Relaxed structures: Ru2SiGe

In Ru2SiGe, every Ru atom was replaced by Mn, Co or Re. Each began in the structure of Ru2SiGe, and the atoms and the lattice relaxed within its symmetry.

Ru2SiGe (P21), relaxed in r2SCAN:
{"group": "P2_1", "cell": {"a": 4.773, "b": 4.781, "c": 4.791, "beta": 90.98}, "sites": [["Ge", "2a", 0.3357, 0.4112, 0.4109], ["Ru", "2a", 0.1261, 0.8786, 0.3732], ["Ru", "2a", 0.3696, 0.6242, 0.8823], ["Si", "2a", 0.162, 0.0859, 0.918]]}

Ru2SiGe (P21), relaxed in r2SCAN+SOC:
{"group": "P2_1", "cell": {"a": 4.773, "b": 4.781, "c": 4.791, "beta": 90.98}, "sites": [["Ge", "2a", 0.3357, 0.4112, 0.411], ["Ru", "2a", 0.1262, 0.8786, 0.3732], ["Ru", "2a", 0.3696, 0.6242, 0.8824], ["Si", "2a", 0.162, 0.086, 0.918]]}

Ru2SiGe (P21), relaxed in HISS:
{"group": "P2_1", "cell": {"a": 4.726, "b": 4.732, "c": 4.737, "beta": 90.97}, "sites": [["Ge", "2a", 0.3366, 0.4105, 0.4102], ["Ru", "2a", 0.1268, 0.8795, 0.3741], ["Ru", "2a", 0.3691, 0.6233, 0.8829], ["Si", "2a", 0.1615, 0.0866, 0.9166]]}

Mn2SiGe (P21), spin-polarized, relaxed in r2SCAN:
{"group": "P2_1", "cell": {"a": 4.658, "b": 4.658, "c": 4.663, "beta": 90.81}, "sites": [["Ge", "2a", 0.3423, 0.4045, 0.404], ["Mn", "2a", 0.1332, 0.8891, 0.3829], ["Mn", "2a", 0.3579, 0.614, 0.8918], ["Si", "2a", 0.1538, 0.0925, 0.9092]]}

Mn2SiGe (P21), spin-polarized, relaxed in HSE06 (doubtful):
{"group": "P2_1", "cell": {"a": 4.978, "b": 4.93, "c": 5.026, "beta": 93.87}, "sites": [["Ge", "2a", 0.335, 0.4051, 0.3893], ["Mn", "2a", 0.1346, 0.8957, 0.3995], ["Mn", "2a", 0.3512, 0.606, 0.8938], ["Si", "2a", 0.1449, 0.0931, 0.9285]]}

Mn2SiGe (P21), spin-polarized, relaxed in HISS (doubtful):
{"group": "P2_1", "cell": {"a": 5.053, "b": 5.094, "c": 5.188, "beta": 93.72}, "sites": [["Ge", "2a", 0.3359, 0.3895, 0.3824], ["Mn", "2a", 0.1416, 0.8743, 0.3969], ["Mn", "2a", 0.3386, 0.6158, 0.9042], ["Si", "2a", 0.1542, 0.1204, 0.9644]]}

Co2SiGe (P21), relaxed in r2SCAN:
{"group": "P2_1", "cell": {"a": 4.477, "b": 4.478, "c": 4.49, "beta": 90.57}, "sites": [["Co", "2a", 0.1372, 0.892, 0.3854], ["Co", "2a", 0.3541, 0.6101, 0.8968], ["Ge", "2a", 0.3398, 0.4068, 0.4056], ["Si", "2a", 0.1555, 0.0911, 0.9129]]}

Co2SiGe (P21), relaxed in HSE06:
{"group": "P2_1", "cell": {"a": 4.454, "b": 4.457, "c": 4.469, "beta": 90.63}, "sites": [["Co", "2a", 0.1343, 0.8894, 0.3817], ["Co", "2a", 0.3564, 0.6129, 0.8952], ["Ge", "2a", 0.3393, 0.4076, 0.407], ["Si", "2a", 0.1573, 0.0901, 0.9137]]}

Co2SiGe (P21), relaxed in HISS:
{"group": "P2_1", "cell": {"a": 4.418, "b": 4.421, "c": 4.432, "beta": 90.62}, "sites": [["Co", "2a", 0.1343, 0.8893, 0.3816], ["Co", "2a", 0.3566, 0.6129, 0.895], ["Ge", "2a", 0.3392, 0.4078, 0.4071], ["Si", "2a", 0.1573, 0.09, 0.9138]]}

Re2SiGe (P21), relaxed in r2SCAN:
{"group": "P2_1", "cell": {"a": 4.833, "b": 4.833, "c": 4.842, "beta": 90.86}, "sites": [["Ge", "2a", 0.3432, 0.4051, 0.4041], ["Re", "2a", 0.1298, 0.8832, 0.3786], ["Re", "2a", 0.3638, 0.6183, 0.8863], ["Si", "2a", 0.1556, 0.0934, 0.9097]]}

Re2SiGe (P21), relaxed in r2SCAN+SOC:
{"group": "P2_1", "cell": {"a": 4.832, "b": 4.833, "c": 4.843, "beta": 90.88}, "sites": [["Ge", "2a", 0.3429, 0.4051, 0.4043], ["Re", "2a", 0.1298, 0.883, 0.3785], ["Re", "2a", 0.3635, 0.6185, 0.8864], ["Si", "2a", 0.1561, 0.0934, 0.9101]]}

Re2SiGe (P21), relaxed in HSE06:
{"group": "P2_1", "cell": {"a": 4.818, "b": 4.821, "c": 4.823, "beta": 90.86}, "sites": [["Ge", "2a", 0.3436, 0.4046, 0.404], ["Re", "2a", 0.1299, 0.8828, 0.3786], ["Re", "2a", 0.3639, 0.6185, 0.8863], ["Si", "2a", 0.1559, 0.094, 0.9089]]}

Re2SiGe (P21), relaxed in HISS:
{"group": "P2_1", "cell": {"a": 4.793, "b": 4.805, "c": 4.797, "beta": 90.85}, "sites": [["Ge", "2a", 0.4034, 0.5956, 0.3437], ["Re", "2a", 0.114, 0.8815, 0.6362], ["Re", "2a", 0.3789, 0.1175, 0.1298], ["Si", "2a", 0.0913, 0.4054, 0.8437]]}

Co2SiGe (P21), held on the lattice of Ru2SiGe, relaxed in r2SCAN:
{"group": "P2_1", "cell": {"a": 4.772, "b": 4.781, "c": 4.792, "beta": 90.98}, "sites": [["Co", "2a", 0.1043, 0.8602, 0.3489], ["Co", "2a", 0.3829, 0.6409, 0.8713], ["Ge", "2a", 0.3298, 0.4172, 0.4135], ["Si", "2a", 0.1674, 0.0817, 0.9267]]}

Co2SiGe (P21), held on the lattice of Ru2SiGe, relaxed in PBEsol:
{"group": "P2_1", "cell": {"a": 4.754, "b": 4.762, "c": 4.769, "beta": 90.95}, "sites": [["Co", "2a", 0.1098, 0.8657, 0.3553], ["Co", "2a", 0.378, 0.6359, 0.8753], ["Ge", "2a", 0.3318, 0.4152, 0.4123], ["Si", "2a", 0.1653, 0.0833, 0.9239]]}

Co2SiGe (P21), held on the lattice of Ru2SiGe, relaxed in HSE06:
{"group": "P2_1", "cell": {"a": 4.749, "b": 4.757, "c": 4.764, "beta": 91.01}, "sites": [["Co", "2a", 0.1024, 0.8587, 0.3464], ["Co", "2a", 0.3841, 0.6422, 0.871], ["Ge", "2a", 0.33, 0.4181, 0.4144], ["Si", "2a", 0.1691, 0.081, 0.9263]]}

Co2SiGe (P21), held on the lattice of Ru2SiGe, relaxed in HISS:
{"group": "P2_1", "cell": {"a": 4.726, "b": 4.734, "c": 4.738, "beta": 90.95}, "sites": [["Co", "2a", 0.1001, 0.8566, 0.3441], ["Co", "2a", 0.3847, 0.643, 0.8707], ["Ge", "2a", 0.3304, 0.4197, 0.4142], ["Si", "2a", 0.1705, 0.0808, 0.9277]]}
